Relaxed structures: MgAg3

Films of MgAg3 with (111) faces were cut to different thicknesses. Each has the bulk's composition, and bare surfaces. The in-plane lattice was held at the bulk's, and all atoms relaxed.

The (111) surface of MgAg3 (Pm-3m), 4.7 Å film, relaxed in PBEsol (VASP):
8
Lattice="5.7689 0 0 -2.8844 4.996 0 0 0 15.3551" pbc="T T F"
Ag 1.449 0.837 6.514
Ag 4.32 0.837 6.514
Mg 0 3.331 6.491
Ag 2.884 3.323 6.514
Ag 0 1.673 8.841
Ag -1.435 4.159 8.841
Ag 1.435 4.159 8.841
Mg 2.884 1.665 8.864

The (111) surface of MgAg3 (Pm-3m), 7.1 Å film, relaxed in PBEsol (VASP):
12
Lattice="5.7689 0 0 -2.8844 4.996 0 0 0 17.7103" pbc="T T F"
Mg 0 3.331 6.384
Ag 1.448 0.836 6.518
Ag 4.321 0.836 6.518
Ag 2.884 3.324 6.518
Ag 0 1.665 8.855
Mg 2.884 1.665 8.855
Ag -1.442 4.163 8.855
Ag 1.442 4.163 8.855
Ag 2.884 0.006 11.193
Ag 1.448 2.495 11.193
Ag 4.321 2.495 11.193
Mg 0 0 11.326

The (111) surface of MgAg3 (Pm-3m), 9.4 Å film, relaxed in PBEsol (VASP):
16
Lattice="5.7689 0 0 -2.8844 4.996 0 0 0 20.0654" pbc="T T F"
Mg 0 3.331 6.416
Ag 1.447 0.835 6.543
Ag 4.322 0.835 6.543
Ag 2.884 3.325 6.543
Mg 2.884 1.665 8.841
Ag 0 1.671 8.864
Ag -1.437 4.161 8.864
Ag 1.437 4.161 8.864
Mg 0 0 11.224
Ag -1.437 2.501 11.201
Ag 1.437 2.501 11.201
Ag 0 4.99 11.201
Ag 1.438 0.83 13.523
Ag 4.331 0.83 13.523
Ag 2.884 3.336 13.523
Mg 0 3.331 13.649
